Relaxed structures: WMoPt2

The amount of Au in WMoPt2 was varied, by putting it in place of one Pt atom (site 1 of 2) in cells of 32, 16 and 8 atoms. In each cell the atoms and the lattice relaxed.

WMoPt2 (Pmm2), relaxed in PBEsol (Quantum ESPRESSO):
{"group": "Pmm2", "cell": {"a": 2.725, "b": 4.462, "c": 4.922}, "sites": [["Mo", "1a", 0, 0, 0.1646], ["Pt", "1c", 0.5, 0, 0.663], ["Pt", "1d", 0.5, 0.5, 0.3355], ["W", "1b", 0, 0.5, 0.8368]]}

WMoPt2 (Pmm2), relaxed in rSCAN (VASP):
{"group": "Pmm2", "cell": {"a": 2.732, "b": 4.478, "c": 4.958}, "sites": [["Mo", "1a", 0, 0, 0.1625], ["Pt", "1c", 0.5, 0, 0.6628], ["Pt", "1d", 0.5, 0.5, 0.3364], ["W", "1b", 0, 0.5, 0.8384]]}

WMoPt2 (Pmm2), relaxed in rev-vdW-DF2 (CP2K):
{"group": "Pmm2", "cell": {"a": 2.748, "b": 4.5, "c": 4.965}, "sites": [["Mo", "1a", 0, 0, 0.1638], ["Pt", "1c", 0.5, 0, 0.6637], ["Pt", "1d", 0.5, 0.5, 0.3355], ["W", "1b", 0, 0.5, 0.8369]]}

Au substituting for Pt (site 1 of 2) in WMoPt2 (Pmm2), 6.25% Au, relaxed in PBEsol (Quantum ESPRESSO):
{"group": "Imm2", "cell": {"a": 8.938, "b": 10.918, "c": 9.849}, "sites": [["Au", "2b", 0, 0.5, 0.331], ["Mo", "4d", 0, 0.1249, 0.0826], ["Mo", "4d", 0, 0.1258, 0.5818], ["Mo", "4d", 0, 0.3744, 0.0805], ["Mo", "4d", 0, 0.3745, 0.5828], ["Pt", "2a", 0, 0, 0.3317], ["Pt", "2a", 0, 0, 0.8312], ["Pt", "2b", 0, 0.5, 0.8313], ["Pt", "4c", 0.2479, 0, 0.6674], ["Pt", "4c", 0.2497, 0.5, 0.668], ["Pt", "4d", 0, 0.2473, 0.3316], ["Pt", "4d", 0, 0.2504, 0.8311], ["Pt", "8e", 0.2496, 0.2507, 0.1681], ["W", "8e", 0.2477, 0.1259, 0.9195], ["W", "8e", 0.2499, 0.3749, 0.9182]]}

Au substituting for Pt (site 1 of 2) in WMoPt2 (Pmm2), 12.5% Au, relaxed in PBEsol (Quantum ESPRESSO):
{"group": "Fmm2", "cell": {"a": 8.95, "b": 10.941, "c": 9.855}, "sites": [["Au", "4a", 0, 0, 0.4563], ["Mo", "8c", 0, 0.1253, 0.7078], ["Mo", "8c", 0, 0.1261, 0.2059], ["Pt", "4a", 0, 0, 0.9562], ["Pt", "8b", 0.25, 0.25, 0.2932], ["Pt", "8c", 0, 0.2475, 0.956], ["Pt", "8d", 0.2482, 0, 0.7925], ["W", "16e", 0.2476, 0.1262, 0.0442]]}

Au substituting for Pt (site 1 of 2) in WMoPt2 (Pmm2), 25% Au, relaxed in PBEsol (Quantum ESPRESSO):
8
Lattice="-2.7374 4.4916 0 -2.7374 -4.4916 0 2.7374 0 4.9401" pbc="T T T"
Mo -2.746 0 0.799
Mo 0.008 0 0.799
Pt -1.369 -2.212 1.663
Pt -1.369 2.212 1.663
Pt -1.369 0 3.266
Au 1.369 0 3.258
W 0 -2.246 4.155
W 0 2.246 4.155

Au substituting for Pt (site 1 of 2) in WMoPt2 (Pmm2), 25% Au, relaxed in rSCAN (VASP):
8
Lattice="-2.7474 4.5081 0 -2.7474 -4.5081 0 2.7474 0 4.9757" pbc="T T T"
Mo -2.754 0 0.793
Mo 0.006 0 0.793
Pt -1.374 -2.223 1.681
Pt -1.374 2.223 1.681
Pt -1.374 0 3.29
Au 1.374 0 3.274
W 0 -2.254 4.195
W 0 2.254 4.195

Au substituting for Pt (site 1 of 2) in WMoPt2 (Pmm2), 25% Au, relaxed in rev-vdW-DF2 (CP2K):
8
Lattice="-2.7609 4.5292 0 -2.7609 -4.5292 0 2.7609 0 4.9819" pbc="T T T"
Mo -2.77 0 0.803
Mo 0.009 0 0.803
Pt -1.38 -2.233 1.679
Pt -1.38 2.233 1.679
Pt -1.38 0 3.297
Au 1.38 0 3.288
W 0 -2.265 4.19
W 0 2.265 4.19
